Relaxed structures: PbCdSn2Se4

In PbCdSn2Se4, every Cd atom was replaced by Zn or Hg. Each began in the structure of PbCdSn2Se4, and the atoms and the lattice relaxed within its symmetry.

PbCdSn2Se4 (Pmmm), relaxed in LDA (VASP):
{"group": "Pmmm", "cell": {"a": 4.114, "b": 5.903, "c": 8.288}, "sites": [["Cd", "1a", 0, 0, 0], ["Pb", "1c", 0, 0, 0.5], ["Se", "1e", 0, 0.5, 0], ["Se", "1g", 0, 0.5, 0.5], ["Se", "2s", 0.5, 0, 0.2293], ["Sn", "2t", 0.5, 0.5, 0.2453]]}

PbZnSn2Se4 (Pmmm), unstable to distortion according to a learned potential, relaxed in PBEsol (our DFT code):
{"group": "Pmmm", "cell": {"a": 4.026, "b": 5.917, "c": 8.32}, "sites": [["Pb", "1c", 0, 0, 0.5], ["Se", "1e", 0, 0.5, 0], ["Se", "1g", 0, 0.5, 0.5], ["Se", "2s", 0.5, 0, 0.2136], ["Sn", "2t", 0.5, 0.5, 0.2424], ["Zn", "1a", 0, 0, 0]]}

PbHgSn2Se4 (Pmmm), relaxed in PBEsol (our DFT code):
{"group": "Pmmm", "cell": {"a": 4.172, "b": 5.96, "c": 8.332}, "sites": [["Hg", "1a", 0, 0, 0], ["Pb", "1c", 0, 0, 0.5], ["Se", "1e", 0, 0.5, 0], ["Se", "1g", 0, 0.5, 0.5], ["Se", "2s", 0.5, 0, 0.2355], ["Sn", "2t", 0.5, 0.5, 0.2456]]}

PbHgSn2Se4 (Pmmm), relaxed in LDA (VASP):
{"group": "Pmmm", "cell": {"a": 4.141, "b": 5.913, "c": 8.266}, "sites": [["Hg", "1a", 0, 0, 0], ["Pb", "1c", 0, 0, 0.5], ["Se", "1e", 0, 0.5, 0], ["Se", "1g", 0, 0.5, 0.5], ["Se", "2s", 0.5, 0, 0.2356], ["Sn", "2t", 0.5, 0.5, 0.2458]]}

PbZnSn2Se4 (Pmmm), held on the lattice of PbCdSn2Se4, relaxed in r2SCAN (our DFT code):
{"group": "Pmmm", "cell": {"a": 4.195, "b": 6.036, "c": 8.435}, "sites": [["Pb", "1c", 0, 0, 0.5], ["Se", "1e", 0, 0.5, 0], ["Se", "1g", 0, 0.5, 0.5], ["Se", "2s", 0.5, 0, 0.2146], ["Sn", "2t", 0.5, 0.5, 0.2409], ["Zn", "1a", 0, 0, 0]]}

PbZnSn2Se4 (Pmmm), held on the lattice of PbCdSn2Se4, relaxed in PBEsol (our DFT code):
{"group": "Pmmm", "cell": {"a": 4.152, "b": 5.967, "c": 8.329}, "sites": [["Pb", "1c", 0, 0, 0.5], ["Se", "1e", 0, 0.5, 0], ["Se", "1g", 0, 0.5, 0.5], ["Se", "2s", 0.5, 0, 0.2146], ["Sn", "2t", 0.5, 0.5, 0.2421], ["Zn", "1a", 0, 0, 0]]}
